Tetragonal Al2Pb from first principles

The starting structure is that of Al (Fm-3m), with 1/3 of the Al replaced by Pb in one ordered arrangement.

How was it computed?
The geometry is from PBE (ABINIT, 24 Ha cutoff) under symmetry constraints. Values from the machine-learned potential PET-OMAD-S and r2SCAN (VASP) follow a separate relaxation.

Computing times, on virtual CPUs of a shared server
Method | k-points | One run
PBE (ABINIT) | 12×12×12 | 3.3 min on 2 CPUs
r2SCAN (VASP) | 12×12×12 | not given
PET-OMAD-S | n/a | under 1 s on 1 CPU
One run is the wall time to compute the 3-atom cell from scratch, at fixed geometry with those k-points, plus any analysis of its bands, orbitals and charges, which differs between methods.

A machine-learned potential finds that this structure, once disturbed, distorts and gains at least 56 meV per atom. The density of states is a broadened average over interpolated bands, and can be 20% or more from the value at the Fermi level itself.

Where are the atoms?
The crystal is tetragonal (I4/mmm). Its primitive cell in extended XYZ format, in Å:
3
Lattice="0 -3.2444 0 -3.2444 0 0 1.6222 -1.6222 -6.4427" pbc="T T T"
Al 0 -3.244 -2.394
Al -1.622 -1.622 -4.049
Pb -1.622 -1.622 0

What is known of its stability?
At 0 K, local-orbital rev-vdW-DF2 in the program CP2K finds no imaginary vibration at the zone centre, though PET-OMAD-S finds it unstable, with imaginary vibration in a supercell of 12 atoms (down to 104i cm⁻¹). In PBE it is unstable against its elements.

What does the calculation predict?
Property | Method and value
Formation energy (eV/atom) | PBE gives 0.226, PET-OMAD-S gives 0.223, r2SCAN gives 0.285
Volume per atom (Å³) | PBE gives 22.61, PET-OMAD-S gives 21.71, r2SCAN gives 21.96
Bulk modulus (GPa) | PET-OMAD-S gives 55
Density of states at E_F (states/eV per atom) | PBE gives 0.48, r2SCAN gives 0.44
Shear modulus (GPa) | PET-OMAD-S gives 11

It has no band gap in PBE, and the states at the Fermi level are mainly Al p, Al s and Pb p.